Sc2TiAs3 (I4/mmm)

The starting structure is a calculated one from the Alexandria database (agm005755255).

VASP relaxed the cell in r2SCAN, with PBE PAW potentials (Sc_sv, Ti_sv, As), a 450 eV cutoff, Gaussian smearing of 0.1 eV. That geometry also served for the hybrid HSE06 (VASP). A copy was also relaxed with PBEsol (VASP) and the machine-learned potential PET-OMat-S.

Computing times, on virtual CPUs of a shared Intel Xeon server
Method | k-points | One run
r2SCAN (VASP) | 10×10×10 | not given
r2SCAN (GPAW) | 10×10×10 | 31 min on 8 CPUs
PBEsol (VASP) | 10×10×10 | not given
LAK (VASP) | 10×10×10 | not given
SCAN+rVV10 (VASP) | 10×10×10 | not given
HSE06 (VASP) | 8×8×8 | not given
HSE03 (VASP) | 8×8×8 | not given
PET-OMat-S | n/a | under 1 s on 1 CPU
PBEsol+DMFT (w2dynamics) | 10×10×10 | not given
One run is the wall time to compute the 6-atom cell from scratch, at fixed geometry with those k-points, plus any analysis of its bands, orbitals and charges, which differs between methods. HSE06 (VASP) takes its exact exchange from every second k-point along each axis. HSE03 (VASP) takes its exact exchange from every second k-point along each axis. DMFT's k-points and times are for primitive cells, which can have fewer atoms, and one run covers its bands and all the iterations of its loop.

HSE06 tends to make a metal's bands too wide and its moments too large, so a GGA is often nearer to measurement. The density of states is a broadened average over interpolated bands, and can be 20% or more from the value at the Fermi level itself.

{"space_group": "I4/mmm (No. 139)", "abc_angstrom": [3.804, 3.804, 16.081], "angles": [90, 90, 90], "sites": [["Sc", "4e", 0, 0, 0.3331], ["Ti", "2a", 0, 0, 0], ["As", "2b", 0, 0, 0.5], ["As", "4e", 0, 0, 0.1625]]}

Formation energy (eV/atom): r2SCAN gives −1.376, PBEsol gives −1.216, PET-OMat-S gives −1.167
Volume per atom (Å³): r2SCAN gives 19.39, PBEsol gives 18.74, PET-OMat-S gives 19.50
Bulk modulus (GPa): PET-OMat-S gives 92
Density of states at E_F (states/eV per atom): r2SCAN gives 0.41, HSE06 gives 0.28, PBEsol gives 0.41

It has no band gap in r2SCAN, and the states at the Fermi level are mainly Ti d and Sc d. It has none in HSE06 or HSE03 either. Dynamical mean-field theory (PBEsol+DMFT in w2dynamics; U = 3.7 eV and J = 0.57 eV on Ti d; a static U of 2 eV on As p) describes the paramagnet at 600 K. Such results depend on U and J, and some true Mott insulators stay metals. The paramagnet is a Fermi liquid. It has a mass enhancement of 1.2 and no large unscreened d moment.

At 0 K, PET-OMat-S finds no imaginary vibration in a supercell of 24 atoms.